Relaxed structures: YPd2Bi

The Y and Bi atoms of YPd2Bi were arranged in different patterns on the sites that they share. All patterns used one cell of 16 atoms with 8 of these sites, and the atoms and the lattice relaxed.

YPd2Bi (Fm-3m), relaxed in r2SCAN (VASP):
{"group": "Fm-3m", "cell": {"a": 6.9}, "sites": [["Bi", "4b", 0, 0, 0.5], ["Pd", "8c", 0.25, 0.25, 0.25], ["Y", "4a", 0, 0, 0]]}

YPd2Bi (Fm-3m), relaxed in PBEsol (VASP):
{"group": "Fm-3m", "cell": {"a": 6.834}, "sites": [["Bi", "4b", 0, 0, 0.5], ["Pd", "8c", 0.25, 0.25, 0.25], ["Y", "4a", 0, 0, 0]]}

YPd2Bi (P4/mmm), P4/mmm order with 67% unlike pairs, relaxed in r2SCAN (VASP):
{"group": "P4/mmm", "cell": {"a": 4.527, "c": 4.049}, "sites": [["Bi", "1c", 0.5, 0.5, 0], ["Pd", "2e", 0, 0.5, 0.5], ["Y", "1a", 0, 0, 0]]}

YPd2Bi (P4/mmm), P4/mmm order with 67% unlike pairs, relaxed in PBEsol (VASP):
{"group": "P4/mmm", "cell": {"a": 4.537, "c": 3.911}, "sites": [["Bi", "1c", 0.5, 0.5, 0], ["Pd", "2e", 0, 0.5, 0.5], ["Y", "1a", 0, 0, 0]]}

YPd2Bi (Pm-3m), unstable to distortion according to a learned potential, relaxed in PBEsol (VASP):
{"group": "Pm-3m", "cell": {"a": 6.902}, "sites": [["Bi", "1b", 0.5, 0.5, 0.5], ["Bi", "3c", 0, 0.5, 0.5], ["Pd", "8g", 0.2385, 0.2385, 0.2385], ["Y", "1a", 0, 0, 0], ["Y", "3d", 0, 0, 0.5]]}

YPd2Bi (P4/mmm), P4/mmm order with 33% unlike pairs, relaxed in r2SCAN (VASP):
{"group": "P4/mmm", "cell": {"a": 3.638, "c": 6.436}, "sites": [["Bi", "1b", 0, 0, 0.5], ["Pd", "2h", 0.5, 0.5, 0.2297], ["Y", "1a", 0, 0, 0]]}

YPd2Bi (P4/mmm), P4/mmm order with 33% unlike pairs, relaxed in PBEsol (VASP):
{"group": "P4/mmm", "cell": {"a": 3.591, "c": 6.379}, "sites": [["Bi", "1b", 0, 0, 0.5], ["Pd", "2h", 0.5, 0.5, 0.2313], ["Y", "1a", 0, 0, 0]]}
